Computed properties of NbMo3S2Se6 (P3m1)

NbMo3S2Se6 was derived from TiMo3S2Se6 (P3m1; itself made from MoSe2 by substitution) by replacing Ti by Nb.

Method
VASP relaxed the cell in r2SCAN+D3(BJ), with PBE PAW potentials (S, Se, Nb_sv, Mo_sv), a 450 eV cutoff, Gaussian smearing of 0.1 eV. A copy was also relaxed with rev-vdW-DF2 (VASP).

Computing times, on virtual CPUs of a shared Intel Xeon server
Method | k-points | One run
r2SCAN+D3(BJ) (VASP) | 11×11×1 | 5.1 min on 2 CPUs
rev-vdW-DF2 (VASP) | 11×11×1 | 6.4 min on 2 CPUs
HLE17 (VASP) | 11×11×1 | 56 min on 1 CPU
HSE06+D3(BJ) (VASP) | 10×10×1 | 21 min on 16 CPUs
One run is the wall time to compute the 12-atom cell from scratch, at fixed geometry with those k-points, plus any analysis of its bands, orbitals and charges, which differs between methods. HSE06+D3(BJ) (VASP) takes its exact exchange from every second k-point along each axis.

The formation energy's elemental references include the S8 molecule. Optical values are for the mean permittivity over polarisations, from direct transitions, broadened by 0.1 eV or more, and lack excitons, local fields and phonons. They have a k-mesh of their own (16×16×2), which can leave them a few per cent off. In tests on known crystals, the index and extinction at 193 nm were typically 0.1 off, and at times 0.6.

Structure
data_NbMo3S2Se6
_symmetry_space_group_name_H-M 'P3m1'
_symmetry_Int_Tables_number 156
_cell_length_a 3.305
_cell_length_b 3.305
_cell_length_c 25.531
_cell_angle_alpha 90
_cell_angle_beta 90
_cell_angle_gamma 120
loop_
_atom_site_label
_atom_site_fract_x
_atom_site_fract_y
_atom_site_fract_z
S1 0.3333 0.6667 0.4368
S2 0.3333 0.6667 0.9377
Nb1 0.3333 0.6667 0.6239
Se1 0.6667 0.3333 0.1881
Se2 0.3333 0.6667 0.3128
Se3 0.6667 0.3333 0.0584
Se4 0.6667 0.3333 0.6911
Se5 0.3333 0.6667 0.8138
Se6 0.6667 0.3333 0.5568
Mo1 0.6667 0.3333 0.3782
Mo2 0.3333 0.6667 0.1233
Mo3 0.6667 0.3333 0.8792

Properties
Property | r2SCAN+D3(BJ) | rev-vdW-DF2
Formation energy (eV/atom) | −0.861 | −0.797
Volume per atom (Å³) | 20.13 | 20.12
Reflectance at 589 nm (%) | 40.0 | 45.0
Refractive index at 589 nm | 4.34 | 4.80
Extinction coefficient at 193 nm | 2.26 | 2.08

It has no band gap in r2SCAN+D3(BJ), and the states at the Fermi level are mainly Nb d and Se p. It has none in HSE06+D3(BJ) either.